Relaxed structures: Ta2Co3Au2

One point defect at a time was put into Ta2Co3Au2: Au vacancy; Co interstitial. The perfect cell has 28 atoms. Its lattice was held, and the atoms relaxed.

A neutral Au vacancy in Ta2Co3Au2 (R-3m), 28-atom cell, spin-polarized, relaxed in r2SCAN (doubtful):
{"group": "R3m", "cell": {"a": 8.45, "c": 20.075}, "sites": [["Au", "3a", 0, 0, 0.6297], ["Au", "9b", 0.1682, 0.3364, 0.7026], ["Au", "9b", 0.1764, 0.3528, 0.9667], ["Co", "3a", 0, 0, 0.2359], ["Co", "3a", 0, 0, 0.4954], ["Co", "3a", 0, 0, 0.7637], ["Co", "9b", 0.0009, 0.5004, 0.5009], ["Co", "9b", 0.1677, 0.3354, 0.0951], ["Co", "9b", 0.1679, 0.3357, 0.5732], ["Ta", "3a", 0, 0, 0.1157], ["Ta", "3a", 0, 0, 0.8848], ["Ta", "9b", 0.0017, 0.5008, 0.1139], ["Ta", "9b", 0.168, 0.3359, 0.216]]}

A neutral Au vacancy in Ta2Co3Au2 (R-3m), 28-atom cell, spin-polarized, relaxed in PBEsol:
{"group": "R3m", "cell": {"a": 8.418, "c": 19.909}, "sites": [["Au", "3a", 0, 0, 0.6299], ["Au", "9b", 0.1676, 0.3351, 0.7027], ["Au", "9b", 0.1763, 0.3526, 0.9666], ["Co", "3a", 0, 0, 0.2337], ["Co", "3a", 0, 0, 0.4959], ["Co", "3a", 0, 0, 0.7661], ["Co", "9b", 0.0028, 0.5014, 0.5011], ["Co", "9b", 0.1673, 0.3346, 0.0964], ["Co", "9b", 0.1679, 0.3357, 0.5695], ["Ta", "3a", 0, 0, 0.1152], ["Ta", "3a", 0, 0, 0.8887], ["Ta", "9b", 0.0028, 0.5014, 0.1129], ["Ta", "9b", 0.1681, 0.3361, 0.2178]]}

A neutral Co interstitial in Ta2Co3Au2 (R-3m), 28-atom cell, spin-polarized, relaxed in r2SCAN:
{"group": "R-3m", "cell": {"a": 8.45, "c": 20.075}, "sites": [["Au", "6c", 0, 0, 0.1287], ["Au", "18h", 0.0081, 0.5041, 0.8701], ["Co", "3a", 0, 0, 0], ["Co", "3b", 0, 0, 0.5], ["Co", "6c", 0, 0, 0.2609], ["Co", "9e", 0, 0.5, 0], ["Co", "18h", 0.0051, 0.5026, 0.2621], ["Ta", "6c", 0, 0, 0.3778], ["Ta", "18h", 0.0015, 0.5008, 0.6148]]}

A neutral Co interstitial in Ta2Co3Au2 (R-3m), 28-atom cell, spin-polarized, relaxed in PBEsol (doubtful):
{"group": "R-3m", "cell": {"a": 8.418, "c": 19.909}, "sites": [["Au", "6c", 0, 0, 0.1291], ["Au", "18h", 0.0079, 0.5039, 0.8701], ["Co", "3a", 0, 0, 0], ["Co", "3b", 0, 0, 0.5], ["Co", "6c", 0, 0, 0.2614], ["Co", "9e", 0, 0.5, 0], ["Co", "18h", 0.0025, 0.5013, 0.2637], ["Ta", "6c", 0, 0, 0.3791], ["Ta", "18h", 0.0018, 0.5009, 0.6138]]}
